Relaxed structures: ScSe

In ScSe, one Sc atom in 16 was replaced by Ti, In or Bi. All runs used one cell of 32 atoms, in which the atoms and the lattice relaxed.

ScSe (Fm-3m), relaxed in PBEsol:
{"group": "Fm-3m", "cell": {"a": 5.396}, "sites": [["Sc", "4a", 0, 0, 0], ["Se", "4b", 0, 0, 0.5]]}

Ti substituting for Sc in ScSe (Fm-3m), 1 in 16, spin-polarized, relaxed in PBEsol:
{"group": "R3m", "cell": {"a": 15.231, "c": 9.319}, "sites": [["Sc", "9b", 0.0001, 0.5001, 0.9925], ["Sc", "9b", 0.0802, 0.1604, 0.6767], ["Sc", "9b", 0.1706, 0.0853, 0.3382], ["Sc", "18c", 0.0029, 0.2513, 0.0031], ["Se", "3a", 0, 0, 0.4989], ["Se", "9b", 0.0001, 0.5001, 0.499], ["Se", "9b", 0.0788, 0.1576, 0.1635], ["Se", "9b", 0.1716, 0.0858, 0.8369], ["Se", "18c", 0.0037, 0.2512, 0.5026], ["Ti", "3a", 0, 0, 0.9687]]}

In substituting for Sc in ScSe (Fm-3m), 1 in 16, relaxed in PBEsol:
{"group": "Im-3m", "cell": {"a": 10.877}, "sites": [["In", "2a", 0, 0, 0], ["Sc", "6b", 0, 0, 0.5], ["Sc", "24h", 0, 0.2558, 0.2558], ["Se", "8c", 0.25, 0.25, 0.25], ["Se", "12d", 0, 0.25, 0.5], ["Se", "12e", 0, 0, 0.2557]]}

Bi substituting for Sc in ScSe (Fm-3m), 1 in 16, relaxed in PBEsol:
{"group": "Im-3m", "cell": {"a": 10.899}, "sites": [["Bi", "2a", 0, 0, 0], ["Sc", "6b", 0, 0, 0.5], ["Sc", "24h", 0, 0.2573, 0.2573], ["Se", "8c", 0.25, 0.25, 0.25], ["Se", "12d", 0, 0.25, 0.5], ["Se", "12e", 0, 0, 0.2575]]}
